Trigonal TaSi3C2Ge2 from first principles

TaSi3C2Ge2 was modelled from SnSi3C2Ge2 (P3m1; itself made from SiC by substitution) by replacing Sn by Zr, then replacing Zr by Pb, then replacing Pb by Ta.

The geometry is from rVV10 (our DFT code, 420 eV cutoff) under symmetry constraints.

Computing times, on virtual CPUs of a shared Intel Xeon (Granite Rapids) server
Method | k-points | One run
rVV10 (our DFT code) | 14×14×3 | 2.8 min on 1 CPU
r2SCAN (GPAW) | 14×14×3 | not given
One run is the wall time to compute the 8-atom cell from scratch, at fixed geometry with those k-points, plus any analysis of its bands, orbitals and charges, which differs between methods.

An atom moved by 1.0 Å as the cell relaxed, so its bonds may not be those that it was built with. A machine-learned potential finds that this structure, once disturbed, distorts and gains at least 70 meV per atom. The density of states is a broadened average over interpolated bands, and can be 20% or more from the value at the Fermi level itself. The formation energy's elemental references include diamond-cubic C. The geometry comes from the rVV10 functional, which tends to make lattice constants too large, by up to about 3%.

The crystal is trigonal, P3m1 (No. 156), with a = 3.044 Å, c = 15.650 Å. Its sites are C 1b (1/3, 2/3, 0.2946), 1a (0, 0, 0.4574); Si 1c (2/3, 1/3, 0.9033), 1b (1/3, 2/3, 0.4184), 1a (0, 0, 0.2538); Ge 1c (2/3, 1/3, 0.7400), 1a (0, 0, 0.0916); Ta 1a (0, 0, 0.5930).

Property | rVV10
Formation energy (eV/atom) | 0.216
Volume per atom (Å³) | 15.70
Density of states at E_F (states/eV per atom) | 0.36

It has no band gap in rVV10, and the states at the Fermi level are mainly Ta d and Ge p. Local-orbital LDA in the program SIESTA disagrees on the volume per atom, giving 14.51 Å³.

In rVV10 it is unstable against its elements.